Relaxed structures: AgBi2F8

Films of AgBi2F8 with (110) faces were cut to different thicknesses. Each has the bulk's composition, and bare surfaces. Indices refer to the conventional cell of the ordered crystal (C2/m). The in-plane lattice was held at the bulk's, and all atoms relaxed.

The (110) surface of AgBi2F8 (C2/m), 3.5 Å film, relaxed in PBEsol:
11
Lattice="5.8594 -0.0001 0 -2.1658 7.3451 0 0 0 16.2432" pbc="T T F"
F -0.995 7.163 6.788
F 2.335 4.197 6.938
F -0.914 3.53 7.305
Bi 0.406 5.526 7.478
F 1.913 7.119 7.659
Ag 0 0.879 8.122
F 1.78 1.984 8.584
Bi 3.288 3.577 8.766
F -1.251 5.574 8.938
F 1.359 4.907 9.306
F 4.688 1.94 9.455

The (110) surface of AgBi2F8 (C2/m), 3.5 Å film, relaxed in r2SCAN:
11
Lattice="5.8152 -0.0571 0 -2.2209 7.2513 0 0 0 16.2432" pbc="T T F"
F -1 7.153 6.736
F 2.353 4.054 7.025
F -0.935 3.377 7.434
Bi 0.338 5.433 7.366
F 1.816 7.012 7.537
Ag -0.009 0.866 8.122
F 1.761 1.913 8.707
F -1.303 5.605 8.809
Bi 3.239 3.493 8.877
F 1.224 4.871 9.219
F 4.577 1.773 9.507

The (110) surface of AgBi2F8 (C2/m), 7.0 Å film, relaxed in PBEsol:
22
Lattice="5.8594 -0.0001 0 -2.1658 7.3451 0 0 0 19.7278" pbc="T T F"
F 0.799 0.23 6.295
F 1.922 4.681 6.538
F 4.637 3.94 6.87
Bi 0.027 5.953 6.996
F 3.699 0.211 7.18
Ag -0.364 1.28 7.656
F 1.364 2.425 8.148
Bi 2.961 3.954 8.362
F -1.624 5.964 8.483
F 0.973 5.456 8.935
F 4.312 2.307 9.013
F 1.547 0.33 10.715
F 2.721 4.527 10.793
F -0.542 4.019 11.245
Bi 0.733 6.028 11.366
F 4.495 0.213 11.58
Ag 0.364 1.358 12.072
F 2.161 2.427 12.548
Bi 3.667 4.029 12.732
F -0.943 6.043 12.858
F 1.772 5.302 13.189
F 5.06 2.408 13.433

The (110) surface of AgBi2F8 (C2/m), 10.5 Å film, relaxed in PBEsol:
33
Lattice="5.8594 -0.0001 0 -2.1658 7.3451 0 0 0 23.2123" pbc="T T F"
F 1.268 0.002 6.325
F 2.616 4.491 6.656
Bi 0.66 5.704 6.951
F -0.473 3.792 7.151
F 2.123 7.332 7.464
Ag 0.255 0.994 7.84
F 2.121 2.063 8.05
Bi 3.436 3.659 8.602
F -0.712 6.12 8.568
F 1.527 4.971 8.875
F 5.089 1.955 9.408
F 1.345 0.786 10.457
F -1.078 4.514 10.63
F 2.576 3.251 10.661
F 2.736 6.2 10.913
Bi 0.419 6.287 10.862
Ag 0 1.759 11.606
F 0.957 4.663 12.3
Bi 3.275 4.575 12.35
F 3.284 0.266 12.551
F -1.088 6.348 12.582
F 4.514 2.731 12.755
F 0.771 1.562 13.804
F 2.167 5.891 14.337
F 4.405 4.742 14.644
Bi 0.257 7.203 14.61
F 3.738 1.454 15.163
Ag -0.255 2.524 15.372
F 1.571 3.531 15.748
F -1.693 7.07 16.062
Bi 3.034 5.158 16.261
F 1.078 6.371 16.556
F 4.591 3.515 16.887
